Relaxed structures: RbLi2YCl6

One point defect at a time was put into RbLi2YCl6: Li vacancy; Cl interstitial; Y interstitial. The perfect cell has 40 atoms. Its lattice was held, and the atoms relaxed.

A neutral Li vacancy in RbLi2YCl6 (R-3), 40-atom cell, spin-polarized, relaxed in PBEsol:
{"group": "R3", "cell": {"a": 12.977, "c": 23.374}, "sites": [["Cl", "9b", 0.0002, 0.3312, 0.061], ["Cl", "9b", 0.0003, 0.8352, 0.3944], ["Cl", "9b", 0.0004, 0.8301, 0.0625], ["Cl", "9b", 0.002, 0.1687, 0.9406], ["Cl", "9b", 0.002, 0.6639, 0.6056], ["Cl", "9b", 0.0041, 0.1853, 0.5987], ["Cl", "9b", 0.0074, 0.8312, 0.7269], ["Cl", "9b", 0.1663, 0.0045, 0.274], ["Li", "3a", 0, 0, 0.3311], ["Li", "9b", 0.0025, 0.5011, 0.3288], ["Li", "9b", 0.1672, 0.8314, 0.0049], ["Rb", "3a", 0, 0, 0.5036], ["Rb", "9b", 0.0006, 0.4957, 0.5008], ["Y", "3a", 0, 0, 0.0025], ["Y", "9b", 0.1683, 0.3376, 0.3325]]}

A neutral Cl interstitial in RbLi2YCl6 (R-3), 40-atom cell, spin-polarized, relaxed in PBEsol:
41
Lattice="0 7.4925 7.7915 -6.4887 -3.7462 7.7915 6.4887 -3.7462 7.7915" pbc="T T T"
Y 3.239 -1.838 4.012
Y 0.012 3.746 3.961
Li -0.004 0.001 4.076
Cl -2.216 -0.033 5.202
Cl 1.092 1.86 5.419
Cl 1.067 -1.839 5.453
Rb -6.348 -3.603 7.83
Rb -3.124 1.726 7.811
Rb -0.045 -3.775 7.854
Rb 3.236 1.875 7.898
Cl 2.06 -3.475 10.347
Cl 5.417 -1.858 10.295
Cl -1.103 1.89 10.349
Cl -0.839 5.713 10.309
Cl -4.301 -3.676 10.371
Cl -1.096 -1.875 10.372
Cl -4.26 -0.039 10.363
Cl 2.218 0.061 10.381
Cl 2.18 3.738 10.377
Li -3.219 -1.872 11.709
Li 3.276 -1.84 11.703
Li 0.01 3.79 11.683
Y 0.03 0.011 11.792
Li 0.039 -3.694 11.884
Li 3.243 1.884 11.894
Li -3.099 1.807 11.965
Cl 1.145 -5.627 13
Cl -2.157 3.85 13
Cl -2.114 -3.695 13.222
Cl 4.325 -0.018 13.201
Cl -5.354 1.938 13.156
Cl 1.081 1.962 13.179
Cl 1.105 -1.854 13.26
Cl -2.158 0.005 13.254
Cl 4.353 3.757 13.25
Cl 2.757 1.239 16.46
Cl -1.071 1.883 18.137
Cl -1.152 -1.834 18.184
Cl 1.957 -0.383 18.283
Y 3.239 1.897 19.138
Li -0.174 0.068 19.558

A neutral Y interstitial in RbLi2YCl6 (R-3), 40-atom cell, spin-polarized, relaxed in PBEsol:
41
Lattice="0 7.4925 7.7915 -6.4887 -3.7462 7.7915 6.4887 -3.7462 7.7915" pbc="T T T"
Y -3.283 -1.866 4.256
Li -0.067 -0.003 4.345
Cl 1.137 -1.908 5.426
Cl 1.191 1.815 5.426
Cl -2.191 -0.069 5.863
Li -2.941 -1.493 7.745
Rb 3.269 1.833 7.871
Rb -0.137 7.248 7.955
Cl -4.55 -0.375 9.239
Cl -1.239 -1.456 9.438
Cl -4.222 -3.771 10.19
Cl 2.161 -0.042 10.221
Cl 2.177 3.751 10.26
Cl 5.394 -2.199 10.478
Cl 2.157 -3.758 10.562
Cl -1.419 1.991 10.58
Cl -1.088 5.535 10.652
Y -3.239 -1.467 11.387
Y -6.246 -0.122 11.468
Li 3.24 -1.685 11.634
Y -0.147 -0.106 11.58
Li 0.187 3.609 11.63
Y -3.191 -5.64 11.733
Li 3.281 1.68 11.805
Li 0.094 -3.872 12.152
Li -3.308 2.018 12.396
Cl -2.173 -3.574 13.042
Cl 4.444 -0.082 13.026
Cl 1.065 -1.866 13.131
Cl 1.069 1.824 13.06
Cl -5.545 1.82 13.212
Cl 4.327 3.673 13.17
Cl -2.182 0.085 13.349
Cl 1.063 -5.555 13.56
Cl -2.413 3.923 13.876
Rb 3.141 -1.37 15.658
Rb 0.333 3.551 15.677
Cl -1.026 -1.877 18.009
Cl -0.89 1.907 18.277
Cl 2.137 -0.021 18.441
Li -0.101 -0.212 19.515
